Relaxed structures: PbSn3O4

Hydrostatic pressure was applied to PbSn3O4. The atoms and the lattice relaxed at each pressure.

PbSn3O4 (Cm), unstable to distortion according to a learned potential, relaxed in LDA (CP2K):
{"group": "Cm", "cell": {"a": 5.015, "b": 4.616, "c": 11.768, "beta": 90.95}, "sites": [["O", "2a", 0.0134, 0, 0.3214], ["O", "2a", 0.0632, 0.5, 0.4485], ["O", "2a", 0.4199, 0, 0.9537], ["O", "2a", 0.4284, 0.5, 0.8251], ["Pb", "2a", 0.4897, 0, 0.768], ["Sn", "2a", 0.0109, 0, 0.0015], ["Sn", "2a", 0.0926, 0.5, 0.2664], ["Sn", "2a", 0.4819, 0.5, 0.4984]]}

PbSn3O4 (Cm), at 0.5 GPa, relaxed in rev-vdW-DF2 (VASP):
{"group": "Cm", "cell": {"a": 5.086, "b": 4.709, "c": 11.931, "beta": 91.24}, "sites": [["O", "2a", 0.0118, 0, 0.3209], ["O", "2a", 0.0629, 0.5, 0.4496], ["O", "2a", 0.4233, 0, 0.9552], ["O", "2a", 0.4331, 0.5, 0.8241], ["Pb", "2a", 0.4846, 0, 0.7668], ["Sn", "2a", 0.0124, 0, 0.0013], ["Sn", "2a", 0.0877, 0.5, 0.267], ["Sn", "2a", 0.4842, 0.5, 0.4981]]}

PbSn3O4 (Cm), at 0.5 GPa, relaxed in LDA (CP2K):
{"group": "Cm", "cell": {"a": 4.992, "b": 4.611, "c": 11.664, "beta": 90.97}, "sites": [["O", "2a", 0.0148, 0, 0.3211], ["O", "2a", 0.0626, 0.5, 0.4491], ["O", "2a", 0.4206, 0, 0.9543], ["O", "2a", 0.4289, 0.5, 0.8245], ["Pb", "2a", 0.4878, 0, 0.7667], ["Sn", "2a", 0.0102, 0, 0.0024], ["Sn", "2a", 0.0917, 0.5, 0.2654], ["Sn", "2a", 0.4835, 0.5, 0.4995]]}

PbSn3O4 (Cm), at 1 GPa, relaxed in rev-vdW-DF2 (VASP):
{"group": "Cm", "cell": {"a": 5.051, "b": 4.705, "c": 11.834, "beta": 91.18}, "sites": [["O", "2a", 0.0111, 0, 0.3206], ["O", "2a", 0.0585, 0.5, 0.4501], ["O", "2a", 0.4277, 0, 0.9558], ["O", "2a", 0.4373, 0.5, 0.8237], ["Pb", "2a", 0.4849, 0, 0.7656], ["Sn", "2a", 0.0138, 0, 0.0022], ["Sn", "2a", 0.0834, 0.5, 0.266], ["Sn", "2a", 0.4833, 0.5, 0.499]]}

PbSn3O4 (Cm), at 1 GPa, relaxed in LDA (CP2K):
{"group": "Cm", "cell": {"a": 4.97, "b": 4.606, "c": 11.582, "beta": 90.94}, "sites": [["O", "2a", 0.0158, 0, 0.3208], ["O", "2a", 0.0616, 0.5, 0.4496], ["O", "2a", 0.4216, 0, 0.9549], ["O", "2a", 0.4299, 0.5, 0.8242], ["Pb", "2a", 0.4866, 0, 0.7657], ["Sn", "2a", 0.0095, 0, 0.0033], ["Sn", "2a", 0.0905, 0.5, 0.2644], ["Sn", "2a", 0.4843, 0.5, 0.5003]]}

PbSn3O4 (Cm), at 2 GPa, relaxed in rev-vdW-DF2 (VASP):
{"group": "Cm", "cell": {"a": 4.987, "b": 4.698, "c": 11.673, "beta": 90.94}, "sites": [["O", "2a", 0.012, 0, 0.3201], ["O", "2a", 0.0525, 0.5, 0.451], ["O", "2a", 0.4336, 0, 0.957], ["O", "2a", 0.4437, 0.5, 0.8229], ["Pb", "2a", 0.4834, 0, 0.7634], ["Sn", "2a", 0.0137, 0, 0.004], ["Sn", "2a", 0.0781, 0.5, 0.2641], ["Sn", "2a", 0.4831, 0.5, 0.5006]]}

PbSn3O4 (Cm), at 2 GPa, relaxed in LDA (CP2K):
{"group": "Cm", "cell": {"a": 4.921, "b": 4.6, "c": 11.45, "beta": 90.79}, "sites": [["O", "2a", 0.0154, 0, 0.3203], ["O", "2a", 0.0557, 0.5, 0.4502], ["O", "2a", 0.427, 0, 0.9558], ["O", "2a", 0.4356, 0.5, 0.8236], ["Pb", "2a", 0.4871, 0, 0.764], ["Sn", "2a", 0.0106, 0, 0.0048], ["Sn", "2a", 0.0854, 0.5, 0.2629], ["Sn", "2a", 0.4832, 0.5, 0.5016]]}
